Relaxed structures: WMo3N4

The Mo and W atoms of WMo3N4 were arranged in different patterns on the sites that they share. All patterns used one cell of 16 atoms with 8 of these sites, and the atoms and the lattice relaxed.

WMo3N4 (P-3m1), relaxed in LDA:
{"group": "P-3m1", "cell": {"a": 2.82, "c": 22.53}, "sites": [["Mo", "1a", 0, 0, 0], ["Mo", "1b", 0, 0, 0.5], ["Mo", "2c", 0, 0, 0.2514], ["Mo", "2c", 0, 0, 0.3755], ["N", "2d", "1/3", "2/3", 0.3148], ["N", "2d", "1/3", "2/3", 0.4357], ["N", "2d", "1/3", "2/3", 0.8151], ["N", "2d", "1/3", "2/3", 0.9345], ["W", "2c", 0, 0, 0.1254]]}
